Relaxed structures: KRb3AuICl2

In KRb3AuICl2, every K atom was replaced by Na or Cs. Each began in the structure of KRb3AuICl2, and the atoms and the lattice relaxed within its symmetry.

KRb3AuICl2 (Pm), relaxed in PBEsol+D3(BJ) (GPAW):
{"group": "Pm", "cell": {"a": 8.008, "b": 4.612, "c": 8.225, "beta": 109.3}, "sites": [["Au", "1a", 0.0062, 0, 0.998], ["Cl", "1a", 0.4972, 0, 0.5044], ["Cl", "1b", 0.0076, 0.5, 0.5083], ["I", "1b", 0.4876, 0.5, 0.9903], ["K", "1a", 0.2355, 0, 0.7211], ["Rb", "1a", 0.7637, 0, 0.273], ["Rb", "1b", 0.2505, 0.5, 0.2722], ["Rb", "1b", 0.7516, 0.5, 0.7327]]}

KRb3AuICl2 (Pm), relaxed in r2SCAN+D3(BJ)-ATM (our DFT code):
{"group": "Pm", "cell": {"a": 8.259, "b": 4.751, "c": 8.384, "beta": 109.48}, "sites": [["Au", "1a", 0.0043, 0, 0.997], ["Cl", "1a", 0.4961, 0, 0.5037], ["Cl", "1b", 0.0086, 0.5, 0.5088], ["I", "1b", 0.4895, 0.5, 0.991], ["K", "1a", 0.2363, 0, 0.7229], ["Rb", "1a", 0.7643, 0, 0.2742], ["Rb", "1b", 0.2501, 0.5, 0.2712], ["Rb", "1b", 0.7507, 0.5, 0.7313]]}

KRb3AuICl2 (Pm), relaxed in TM (VASP):
{"group": "Pm", "cell": {"a": 8.221, "b": 4.729, "c": 8.365, "beta": 109.42}, "sites": [["Au", "1a", 0.005, 0, 0.9967], ["Cl", "1a", 0.496, 0, 0.504], ["Cl", "1b", 0.0088, 0.5, 0.5091], ["I", "1b", 0.489, 0.5, 0.9908], ["K", "1a", 0.2365, 0, 0.7226], ["Rb", "1a", 0.764, 0, 0.2741], ["Rb", "1b", 0.2504, 0.5, 0.2716], ["Rb", "1b", 0.7503, 0.5, 0.731]]}

KRb3AuICl2 (Pm), relaxed in CAM-B3LYP (VASP):
{"group": "Pm", "cell": {"a": 8.423, "b": 4.851, "c": 8.531, "beta": 109.5}, "sites": [["Au", "1a", 0.0036, 0, 0.9972], ["Cl", "1a", 0.4962, 0, 0.5034], ["Cl", "1b", 0.0079, 0.5, 0.5077], ["I", "1b", 0.4904, 0.5, 0.9914], ["K", "1a", 0.2385, 0, 0.7238], ["Rb", "1a", 0.7624, 0, 0.2739], ["Rb", "1b", 0.2526, 0.5, 0.2728], ["Rb", "1b", 0.7483, 0.5, 0.7297]]}

KRb3AuICl2 (Pm), relaxed in HSE06 (VASP):
{"group": "Pm", "cell": {"a": 8.417, "b": 4.845, "c": 8.552, "beta": 109.43}, "sites": [["Au", "1a", 0.0038, 0, 0.9976], ["Cl", "1a", 0.4966, 0, 0.5034], ["Cl", "1b", 0.0074, 0.5, 0.5073], ["I", "1b", 0.4905, 0.5, 0.9918], ["K", "1a", 0.2386, 0, 0.7237], ["Rb", "1a", 0.7619, 0, 0.2734], ["Rb", "1b", 0.253, 0.5, 0.2729], ["Rb", "1b", 0.7481, 0.5, 0.7299]]}

KRb3AuICl2 (Pm), relaxed in vdW-DF-cx (SIESTA):
{"group": "Pm", "cell": {"a": 8.278, "b": 4.751, "c": 8.436, "beta": 109.31}, "sites": [["Au", "1a", 0.0043, 0, 0.998], ["Cl", "1a", 0.4971, 0, 0.5036], ["Cl", "1b", 0.0073, 0.5, 0.5076], ["I", "1b", 0.4895, 0.5, 0.9912], ["K", "1a", 0.2363, 0, 0.7229], ["Rb", "1a", 0.7636, 0, 0.273], ["Rb", "1b", 0.2509, 0.5, 0.2716], ["Rb", "1b", 0.7509, 0.5, 0.7321]]}

Rb3NaAuICl2 (Pm), relaxed in PBEsol (our DFT code):
{"group": "Pm", "cell": {"a": 8.028, "b": 4.597, "c": 8.262, "beta": 109.67}, "sites": [["Au", "1a", 0.0195, 0, 0.9925], ["Cl", "1a", 0.4896, 0, 0.5144], ["Cl", "1b", 0.0195, 0.5, 0.5208], ["I", "1b", 0.4639, 0.5, 0.9712], ["Na", "1a", 0.2403, 0, 0.72], ["Rb", "1a", 0.7613, 0, 0.2673], ["Rb", "1b", 0.2514, 0.5, 0.2764], ["Rb", "1b", 0.7545, 0.5, 0.7373]]}

Rb3NaAuICl2 (Pm), relaxed in PBEsol+D3(BJ) (GPAW):
{"group": "Pm", "cell": {"a": 7.824, "b": 4.475, "c": 8.123, "beta": 109.43}, "sites": [["Au", "1a", 0.0238, 0, 0.9918], ["Cl", "1a", 0.4899, 0, 0.5159], ["Cl", "1b", 0.0205, 0.5, 0.5229], ["I", "1b", 0.4608, 0.5, 0.9699], ["Na", "1a", 0.2377, 0, 0.716], ["Rb", "1a", 0.7608, 0, 0.2671], ["Rb", "1b", 0.2511, 0.5, 0.2772], ["Rb", "1b", 0.7554, 0.5, 0.7392]]}

Rb3NaAuICl2 (Pm), relaxed in r2SCAN+D3(BJ)-ATM (our DFT code):
{"group": "Pm", "cell": {"a": 8.091, "b": 4.605, "c": 8.263, "beta": 109.66}, "sites": [["Au", "1a", 0.0156, 0, 0.9903], ["Cl", "1a", 0.4867, 0, 0.5139], ["Cl", "1b", 0.0242, 0.5, 0.5248], ["I", "1b", 0.4667, 0.5, 0.9717], ["Na", "1a", 0.2417, 0, 0.7206], ["Rb", "1a", 0.7631, 0, 0.2707], ["Rb", "1b", 0.2492, 0.5, 0.2737], ["Rb", "1b", 0.7529, 0.5, 0.7342]]}

Rb3NaAuICl2 (Pm), relaxed in vdW-DF-cx (SIESTA):
{"group": "Pm", "cell": {"a": 8.033, "b": 4.627, "c": 8.348, "beta": 109.43}, "sites": [["Au", "1a", 0.0264, 0, 0.9929], ["Cl", "1a", 0.4915, 0, 0.5161], ["Cl", "1b", 0.0173, 0.5, 0.5191], ["I", "1b", 0.4605, 0.5, 0.9699], ["Na", "1a", 0.2353, 0, 0.718], ["Rb", "1a", 0.759, 0, 0.2645], ["Rb", "1b", 0.2537, 0.5, 0.2792], ["Rb", "1b", 0.7564, 0.5, 0.7402]]}

CsRb3AuICl2 (Pm), relaxed in PBEsol (our DFT code):
{"group": "Pm", "cell": {"a": 8.39, "b": 4.859, "c": 8.538, "beta": 108.59}, "sites": [["Au", "1a", 0.9964, 0, 0.002], ["Cl", "1a", 0.504, 0, 0.4967], ["Cl", "1b", 0.9905, 0.5, 0.4905], ["Cs", "1a", 0.2339, 0, 0.7286], ["I", "1b", 0.5119, 0.5, 0.01], ["Rb", "1a", 0.7653, 0, 0.2758], ["Rb", "1b", 0.2506, 0.5, 0.268], ["Rb", "1b", 0.7474, 0.5, 0.7283]]}

CsRb3AuICl2 (Pm), relaxed in PBEsol+D3(BJ) (GPAW):
{"group": "Pm", "cell": {"a": 8.198, "b": 4.744, "c": 8.381, "beta": 108.48}, "sites": [["Au", "1a", 0.9948, 0, 0.0022], ["Cl", "1a", 0.5036, 0, 0.4959], ["Cl", "1b", 0.9904, 0.5, 0.4898], ["Cs", "1a", 0.2334, 0, 0.7286], ["I", "1b", 0.5135, 0.5, 0.0109], ["Rb", "1a", 0.7665, 0, 0.2772], ["Rb", "1b", 0.25, 0.5, 0.2681], ["Rb", "1b", 0.7478, 0.5, 0.7274]]}

CsRb3AuICl2 (Pm), relaxed in r2SCAN+D3(BJ)-ATM (our DFT code):
{"group": "Pm", "cell": {"a": 8.462, "b": 4.896, "c": 8.559, "beta": 108.71}, "sites": [["Au", "1a", 0.9963, 0, 0.0039], ["Cl", "1a", 0.5055, 0, 0.4964], ["Cl", "1b", 0.9887, 0.5, 0.4889], ["Cs", "1a", 0.2329, 0, 0.7264], ["I", "1b", 0.512, 0.5, 0.0106], ["Rb", "1a", 0.7654, 0, 0.2761], ["Rb", "1b", 0.2508, 0.5, 0.2692], ["Rb", "1b", 0.7484, 0.5, 0.7286]]}

CsRb3AuICl2 (Pm), relaxed in TM (VASP):
{"group": "Pm", "cell": {"a": 8.427, "b": 4.871, "c": 8.534, "beta": 108.69}, "sites": [["Au", "1a", 0.9962, 0, 0.0043], ["Cl", "1a", 0.5057, 0, 0.4965], ["Cl", "1b", 0.9882, 0.5, 0.4882], ["Cs", "1a", 0.2327, 0, 0.7259], ["I", "1b", 0.5119, 0.5, 0.0104], ["Rb", "1a", 0.7652, 0, 0.2761], ["Rb", "1b", 0.2518, 0.5, 0.2701], ["Rb", "1b", 0.7482, 0.5, 0.7285]]}

CsRb3AuICl2 (Pm), relaxed in CAM-B3LYP (VASP):
{"group": "Pm", "cell": {"a": 8.638, "b": 5.002, "c": 8.725, "beta": 108.83}, "sites": [["Au", "1a", 0.9968, 0, 0.0042], ["Cl", "1a", 0.5054, 0, 0.4967], ["Cl", "1b", 0.9893, 0.5, 0.4902], ["Cs", "1a", 0.2356, 0, 0.7258], ["I", "1b", 0.5112, 0.5, 0.0102], ["Rb", "1a", 0.7631, 0, 0.276], ["Rb", "1b", 0.2529, 0.5, 0.2695], ["Rb", "1b", 0.7458, 0.5, 0.7274]]}

CsRb3AuICl2 (Pm), relaxed in HSE06 (VASP):
{"group": "Pm", "cell": {"a": 8.611, "b": 4.981, "c": 8.726, "beta": 108.77}, "sites": [["Au", "1a", 0.9968, 0, 0.0034], ["Cl", "1a", 0.5049, 0, 0.4968], ["Cl", "1b", 0.9901, 0.5, 0.4907], ["Cs", "1a", 0.2359, 0, 0.7267], ["I", "1b", 0.5107, 0.5, 0.0096], ["Rb", "1a", 0.7629, 0, 0.2758], ["Rb", "1b", 0.2532, 0.5, 0.2696], ["Rb", "1b", 0.7456, 0.5, 0.7273]]}

CsRb3AuICl2 (Pm), relaxed in vdW-DF-cx (SIESTA):
{"group": "Pm", "cell": {"a": 8.434, "b": 4.87, "c": 8.592, "beta": 108.59}, "sites": [["Au", "1a", 0.9954, 0, 0.0017], ["Cl", "1a", 0.5035, 0, 0.4962], ["Cl", "1b", 0.9914, 0.5, 0.4913], ["Cs", "1a", 0.2344, 0, 0.7283], ["I", "1b", 0.5121, 0.5, 0.0103], ["Rb", "1a", 0.7661, 0, 0.2771], ["Rb", "1b", 0.2495, 0.5, 0.267], ["Rb", "1b", 0.7475, 0.5, 0.728]]}
